Relaxed structures: Nb3Al2

Hydrostatic pressure was applied to Nb3Al2. The atoms and the lattice relaxed at each pressure.

Nb3Al2 (P4/mbm), relaxed in r2SCAN-L (VASP):
{"group": "P4/mbm", "cell": {"a": 6.991, "c": 3.492}, "sites": [["Al", "4g", 0.1254, 0.3746, 0], ["Nb", "2a", 0, 0, 0], ["Nb", "4h", 0.1747, 0.6747, 0.5]]}

Nb3Al2 (P4/mbm), at 5 GPa, relaxed in r2SCAN (VASP):
{"group": "P4/mbm", "cell": {"a": 6.93, "c": 3.454}, "sites": [["Al", "4g", 0.1255, 0.3745, 0], ["Nb", "2a", 0, 0, 0], ["Nb", "4h", 0.1747, 0.6747, 0.5]]}

Nb3Al2 (P4/mbm), at 5 GPa, relaxed in PBEsol (VASP):
{"group": "P4/mbm", "cell": {"a": 6.894, "c": 3.431}, "sites": [["Al", "4g", 0.1259, 0.3741, 0], ["Nb", "2a", 0, 0, 0], ["Nb", "4h", 0.1747, 0.6747, 0.5]]}

Nb3Al2 (P4/mbm), at 5 GPa, relaxed in r2SCAN-L (VASP):
{"group": "P4/mbm", "cell": {"a": 6.929, "c": 3.455}, "sites": [["Al", "4g", 0.1253, 0.3747, 0], ["Nb", "2a", 0, 0, 0], ["Nb", "4h", 0.1748, 0.6748, 0.5]]}

Nb3Al2 (P4/mbm), at 10 GPa, relaxed in r2SCAN (VASP):
{"group": "P4/mbm", "cell": {"a": 6.875, "c": 3.421}, "sites": [["Al", "4g", 0.1255, 0.3745, 0], ["Nb", "2a", 0, 0, 0], ["Nb", "4h", 0.1747, 0.6747, 0.5]]}

Nb3Al2 (P4/mbm), at 10 GPa, relaxed in PBEsol (VASP):
{"group": "P4/mbm", "cell": {"a": 6.839, "c": 3.398}, "sites": [["Al", "4g", 0.1258, 0.3742, 0], ["Nb", "2a", 0, 0, 0], ["Nb", "4h", 0.1747, 0.6747, 0.5]]}

Nb3Al2 (P4/mbm), at 10 GPa, relaxed in r2SCAN-L (VASP):
{"group": "P4/mbm", "cell": {"a": 6.873, "c": 3.422}, "sites": [["Al", "4g", 0.1253, 0.3748, 0], ["Nb", "2a", 0, 0, 0], ["Nb", "4h", 0.1748, 0.6748, 0.5]]}

Nb3Al2 (P4/mbm), at 20 GPa, relaxed in r2SCAN (VASP):
{"group": "P4/mbm", "cell": {"a": 6.778, "c": 3.365}, "sites": [["Al", "4g", 0.1253, 0.3747, 0], ["Nb", "2a", 0, 0, 0], ["Nb", "4h", 0.1749, 0.6749, 0.5]]}

Nb3Al2 (P4/mbm), at 20 GPa, relaxed in PBEsol (VASP):
{"group": "P4/mbm", "cell": {"a": 6.743, "c": 3.344}, "sites": [["Al", "4g", 0.1256, 0.3744, 0], ["Nb", "2a", 0, 0, 0], ["Nb", "4h", 0.1748, 0.6748, 0.5]]}

Nb3Al2 (P4/mbm), at 20 GPa, relaxed in r2SCAN-L (VASP):
{"group": "P4/mbm", "cell": {"a": 6.777, "c": 3.365}, "sites": [["Al", "4g", 0.1252, 0.3748, 0], ["Nb", "2a", 0, 0, 0], ["Nb", "4h", 0.1749, 0.6749, 0.5]]}
